Relaxed structures: KAgHgS2

The Ag and Hg atoms of KAgHgS2 were arranged in different patterns on the sites that they share. All patterns used one cell of 20 atoms with 8 of these sites, and the atoms and the lattice relaxed.

KAgHgS2 (P-1), relaxed in PBEsol (VASP):
{"group": "P-1", "cell": {"a": 4.154, "b": 7.743, "c": 8.833, "alpha": 105.65, "beta": 90.01, "gamma": 105.55}, "sites": [["Ag", "2i", 0.1142, 0.2279, 0.5485], ["Hg", "2i", 0.4652, 0.9308, 0.2555], ["K", "2i", 0.2088, 0.4177, 0.2111], ["S", "2i", 0.1317, 0.2633, 0.8398], ["S", "2i", 0.3701, 0.7405, 0.5952]]}
